Relaxed structures: Sr2AuSb

One point defect at a time was put into Sr2AuSb: Sr vacancy; Au-on-Sr antisite; Au interstitial. The perfect cell has 32 atoms. Its lattice was held, and the atoms relaxed.

Sr2AuSb (P4/mmm), relaxed in r2SCAN:
{"group": "P4/mmm", "cell": {"a": 5.532, "c": 4.0}, "sites": [["Au", "1a", 0, 0, 0], ["Sb", "1c", 0.5, 0.5, 0], ["Sr", "2e", 0, 0.5, 0.5]]}

A neutral Sr vacancy in Sr2AuSb (P4/mmm), 32-atom cell, relaxed in r2SCAN:
{"group": "Immm", "cell": {"a": 11.064, "b": 11.064, "c": 16.0}, "sites": [["Au", "8m", 0.2354, 0.5, 0.36], ["Au", "8m", 0.248, 0, 0.3737], ["Sb", "8l", 0, 0.2487, 0.3777], ["Sb", "8l", 0, 0.2524, 0.1262], ["Sr", "2b", 0, 0.5, 0.5], ["Sr", "2c", 0, 0, 0.5], ["Sr", "2d", 0, 0.5, 0], ["Sr", "4i", 0, 0, 0.2391], ["Sr", "4j", 0, 0.5, 0.2481], ["Sr", "8k", 0.25, 0.25, 0.25], ["Sr", "8n", 0.2376, 0.2306, 0]]}

A neutral Sr vacancy in Sr2AuSb (P4/mmm), 32-atom cell, relaxed in PBEsol:
{"group": "Immm", "cell": {"a": 10.896, "b": 10.896, "c": 15.759}, "sites": [["Au", "8m", 0.2329, 0.5, 0.3611], ["Au", "8m", 0.2466, 0, 0.3743], ["Sb", "8l", 0, 0.2481, 0.3753], ["Sb", "8l", 0, 0.2503, 0.1231], ["Sr", "2b", 0, 0.5, 0.5], ["Sr", "2c", 0, 0, 0.5], ["Sr", "2d", 0, 0.5, 0], ["Sr", "4i", 0, 0, 0.2385], ["Sr", "4j", 0, 0.5, 0.2461], ["Sr", "8k", 0.25, 0.25, 0.25], ["Sr", "8n", 0.242, 0.2326, 0]]}

A neutral Au-on-Sr antisite in Sr2AuSb (P4/mmm), 32-atom cell, relaxed in r2SCAN:
{"group": "Immm", "cell": {"a": 11.064, "b": 11.064, "c": 16.0}, "sites": [["Au", "2a", 0, 0, 0], ["Au", "8m", 0.2329, 0.5, 0.3623], ["Au", "8m", 0.2466, 0.5, 0.1282], ["Sb", "8l", 0, 0.2221, 0.1047], ["Sb", "8l", 0, 0.244, 0.3683], ["Sr", "2b", 0, 0.5, 0.5], ["Sr", "2c", 0, 0, 0.5], ["Sr", "2d", 0, 0.5, 0], ["Sr", "4i", 0, 0, 0.2389], ["Sr", "4j", 0, 0.5, 0.2464], ["Sr", "8k", 0.25, 0.25, 0.25], ["Sr", "8n", 0.2422, 0.2633, 0.5]]}

A neutral Au-on-Sr antisite in Sr2AuSb (P4/mmm), 32-atom cell, relaxed in PBEsol:
{"group": "Immm", "cell": {"a": 10.896, "b": 10.896, "c": 15.759}, "sites": [["Au", "2a", 0, 0, 0], ["Au", "8m", 0.2351, 0.5, 0.3635], ["Au", "8m", 0.2491, 0, 0.3723], ["Sb", "8l", 0, 0.2223, 0.1059], ["Sb", "8l", 0, 0.2454, 0.3689], ["Sr", "2b", 0, 0.5, 0.5], ["Sr", "2c", 0, 0, 0.5], ["Sr", "2d", 0, 0.5, 0], ["Sr", "4i", 0, 0, 0.2406], ["Sr", "4j", 0, 0.5, 0.2452], ["Sr", "8k", 0.25, 0.25, 0.25], ["Sr", "8n", 0.2428, 0.2624, 0.5]]}

A neutral Au interstitial in Sr2AuSb (P4/mmm), 32-atom cell, relaxed in r2SCAN:
{"group": "I4/mmm", "cell": {"a": 11.064, "c": 16.0}, "sites": [["Au", "2a", 0, 0, 0], ["Au", "4e", 0, 0, 0.1701], ["Au", "4e", 0, 0, 0.3658], ["Au", "8g", 0, 0.5, 0.1285], ["Sb", "16m", 0.2483, 0.2483, 0.1241], ["Sr", "8i", 0, 0.2724, 0], ["Sr", "8j", 0, 0.2399, 0.5], ["Sr", "16n", 0, 0.2545, 0.2531]]}

A neutral Au interstitial in Sr2AuSb (P4/mmm), 32-atom cell, relaxed in PBEsol:
{"group": "I4/mmm", "cell": {"a": 10.896, "c": 15.759}, "sites": [["Au", "2a", 0, 0, 0], ["Au", "4e", 0, 0, 0.1696], ["Au", "4e", 0, 0, 0.3619], ["Au", "8g", 0, 0.5, 0.1274], ["Sb", "16m", 0.2482, 0.2482, 0.1242], ["Sr", "8i", 0, 0.2724, 0], ["Sr", "8j", 0, 0.2406, 0.5], ["Sr", "16n", 0, 0.2555, 0.253]]}
